Relaxed structures: FePdP

In FePdP, every Pd atom was replaced by Ni, Cu or Pt. Each began in the structure of FePdP, and the atoms and the lattice relaxed within its symmetry.

FePdP (P4/nmm), spin-polarized, relaxed in PBEsol (our DFT code):
{"group": "P4/nmm", "origin": 2, "cell": {"a": 3.598, "c": 5.718}, "sites": [["Fe", "2a", 0.25, 0.75, 0], ["P", "2c", 0.25, 0.25, 0.2148], ["Pd", "2c", 0.25, 0.25, 0.6158]]}

FePdP (P4/nmm), spin-polarized, relaxed in rev-vdW-DF2 (VASP) (doubtful):
{"group": "P4/nmm", "origin": 2, "cell": {"a": 3.63, "c": 5.78}, "sites": [["Fe", "2a", 0.25, 0.75, 0], ["P", "2c", 0.25, 0.25, 0.2153], ["Pd", "2c", 0.25, 0.25, 0.6156]]}

FePdP (P4/nmm), spin-polarized, relaxed in HSE06 (our DFT code) (doubtful):
{"group": "P4/nmm", "origin": 2, "cell": {"a": 3.579, "c": 6.168}, "sites": [["Fe", "2a", 0.25, 0.75, 0], ["P", "2c", 0.25, 0.25, 0.2434], ["Pd", "2c", 0.25, 0.25, 0.6155]]}

FeNiP (P4/nmm), spin-polarized, relaxed in PBEsol (our DFT code):
{"group": "P4/nmm", "origin": 2, "cell": {"a": 3.446, "c": 5.553}, "sites": [["Fe", "2a", 0.25, 0.75, 0], ["Ni", "2c", 0.25, 0.25, 0.6383], ["P", "2c", 0.25, 0.25, 0.2516]]}

FeNiP (P4/nmm), spin-polarized, relaxed in rev-vdW-DF2 (VASP):
{"group": "P4/nmm", "origin": 2, "cell": {"a": 3.474, "c": 5.615}, "sites": [["Fe", "2a", 0.25, 0.75, 0], ["Ni", "2c", 0.25, 0.25, 0.6375], ["P", "2c", 0.25, 0.25, 0.2518]]}

FeCuP (P4/nmm), relaxed in PBEsol (our DFT code):
{"group": "P4/nmm", "origin": 2, "cell": {"a": 3.587, "c": 5.436}, "sites": [["Cu", "2c", 0.25, 0.25, 0.6466], ["Fe", "2a", 0.25, 0.75, 0], ["P", "2c", 0.25, 0.25, 0.2343]]}

FeCuP (P4/nmm), relaxed in rev-vdW-DF2 (VASP):
{"group": "P4/nmm", "origin": 2, "cell": {"a": 3.63, "c": 5.482}, "sites": [["Cu", "2c", 0.25, 0.25, 0.646], ["Fe", "2a", 0.25, 0.75, 0], ["P", "2c", 0.25, 0.25, 0.233]]}

FeCuP (P4/nmm), relaxed in HSE06 (our DFT code):
{"group": "P4/nmm", "origin": 2, "cell": {"a": 3.619, "c": 5.445}, "sites": [["Cu", "2c", 0.25, 0.25, 0.64], ["Fe", "2a", 0.25, 0.75, 0], ["P", "2c", 0.25, 0.25, 0.221]]}

FePtP (P4/nmm), relaxed in PBEsol (our DFT code):
{"group": "P4/nmm", "origin": 2, "cell": {"a": 3.64, "c": 5.648}, "sites": [["Fe", "2a", 0.25, 0.75, 0], ["P", "2c", 0.25, 0.25, 0.2109], ["Pt", "2c", 0.25, 0.25, 0.612]]}

FePtP (P4/nmm), relaxed in rev-vdW-DF2 (VASP):
{"group": "P4/nmm", "origin": 2, "cell": {"a": 3.678, "c": 5.692}, "sites": [["Fe", "2a", 0.25, 0.75, 0], ["P", "2c", 0.25, 0.25, 0.2093], ["Pt", "2c", 0.25, 0.25, 0.6096]]}

FePtP (P4/nmm), relaxed in HSE06 (our DFT code):
{"group": "P4/nmm", "origin": 2, "cell": {"a": 3.635, "c": 5.653}, "sites": [["Fe", "2a", 0.25, 0.75, 0], ["P", "2c", 0.25, 0.25, 0.2066], ["Pt", "2c", 0.25, 0.25, 0.6051]]}
